Monoclinic Ga3In2Bi3Sb2 from first principles

This crystal was built from Ga3Al2Sb5 (C2; itself made from GaSb by substitution) by replacing 60% of the Sb by Bi in an ordered pattern, then replacing Al by In.

The DFT code relaxed the cell in r2SCAN, with the DFT code's soft PAW datasets, plane waves to 500 eV, Gaussian smearing of 0.1 eV. A copy was also relaxed with PBEsol and the machine-learned potential PET-OMat-S.

Computing times, on virtual CPUs of a shared AMD EPYC server
Method | k-points | One run
r2SCAN | 6×6×5 | 2.2 min on 2 CPUs
PBEsol | 6×6×5 | 2.5 min on 1 CPU
r2SCAN+SOC | 6×6×5 | 3.8 min on 4 CPUs
HSE06 | 6×6×5 | 87 s on 12 CPUs
PET-OMat-S | n/a | under 1 s on 1 CPU
One run is the wall time to compute the 10-atom cell from scratch, at fixed geometry with those k-points, plus any analysis of its bands, orbitals and charges, which differs between methods.

The density of states is a broadened average over interpolated bands, and can be 20% or more from the value at the Fermi level itself.

Method | Formation energy (eV/atom) | Volume per atom (Å³) | Bulk modulus (GPa) | Density of states within 0.4 eV of E_F (states/eV per atom)
r2SCAN | −0.113 | 33.10 | n/a | 0.05
PBEsol | −0.001 | 32.67 | n/a | 0.08
PET-OMat-S | −0.020 | 34.68 | 35 | n/a

It has no band gap in r2SCAN.

At 0 K, r2SCAN finds no imaginary vibration at the zone centre.

The crystal is monoclinic (C2). Its primitive cell in POSCAR format:
Ga3In2Bi3Sb2
1.0
-3.2156 7.149 0.0091
3.2156 7.149 0.0091
0 -7.1597 -7.2092
In Ga Bi Sb
2 3 3 2
Direct
0.1865 0.9997 0.8931
0.0003 0.8135 0.1069
0.8054 0.6054 0.3153
0.6109 0.3891 0.5
0.3946 0.1946 0.6847
0.381 0.619 0
0.154 0.4559 0.2184
0.5441 0.846 0.7816
0.9456 0.2724 0.4141
0.7276 0.0544 0.5859